Relaxed structures: ZnIn2Te4

Biaxial strain was applied to ZnIn2Te4 in the (001) plane. Positive strain is tensile. The atoms and the rest of the lattice relaxed, so that the only stress is the imposed one.

ZnIn2Te4 (I-4), -1.6% biaxial strain in the (001) plane, relaxed in PBE (VASP):
{"group": "I-4", "cell": {"a": 6.149, "c": 12.803}, "sites": [["In", "2b", 0, 0, 0.5], ["In", "2d", 0, 0.5, 0.75], ["Te", "8g", 0.2115, 0.7335, 0.1318], ["Zn", "2a", 0, 0, 0]]}

ZnIn2Te4 (I-4), -0.8% biaxial strain in the (001) plane, relaxed in PBE (VASP):
{"group": "I-4", "cell": {"a": 6.199, "c": 12.71}, "sites": [["In", "2b", 0, 0, 0.5], ["In", "2d", 0, 0.5, 0.75], ["Te", "8g", 0.213, 0.7347, 0.1317], ["Zn", "2a", 0, 0, 0]]}

ZnIn2Te4 (I-4), +0.8% biaxial strain in the (001) plane, relaxed in PBE (VASP):
{"group": "I-4", "cell": {"a": 6.299, "c": 12.523}, "sites": [["In", "2b", 0, 0, 0.5], ["In", "2d", 0, 0.5, 0.75], ["Te", "8g", 0.2161, 0.7371, 0.1316], ["Zn", "2a", 0, 0, 0]]}

ZnIn2Te4 (I-4), +1.6% biaxial strain in the (001) plane, relaxed in PBE (VASP):
{"group": "I-4", "cell": {"a": 6.349, "c": 12.428}, "sites": [["In", "2b", 0, 0, 0.5], ["In", "2d", 0, 0.5, 0.75], ["Te", "8g", 0.2177, 0.7384, 0.1316], ["Zn", "2a", 0, 0, 0]]}

ZnIn2Te4 (I-4), +1.6% biaxial strain in the (001) plane, other dimensions held, relaxed in PBE (VASP):
{"group": "I-4", "cell": {"a": 6.349, "c": 12.618}, "sites": [["In", "2b", 0, 0, 0.5], ["In", "2d", 0, 0.5, 0.75], ["Te", "8g", 0.2191, 0.7397, 0.1306], ["Zn", "2a", 0, 0, 0]]}
